Relaxed structures: MgCu2ZnO4

In MgCu2ZnO4, every Mg atom was replaced by Ca or Cd. Each began in the structure of MgCu2ZnO4, and the atoms and the lattice relaxed within its symmetry.

CdCu2ZnO4 (Pmm2), held on the lattice of MgCu2ZnO4, relaxed in rev-vdW-DF2 (VASP):
{"group": "Pmm2", "cell": {"a": 5.422, "b": 5.455, "c": 2.981}, "sites": [["Cd", "1a", 0, 0, 0.5631], ["Cu", "1c", 0.5, 0, 0.0653], ["Cu", "1d", 0.5, 0.5, 0.0553], ["O", "4i", 0.2507, 0.2474, 0.0598], ["Zn", "1b", 0, 0.5, 0.077]]}
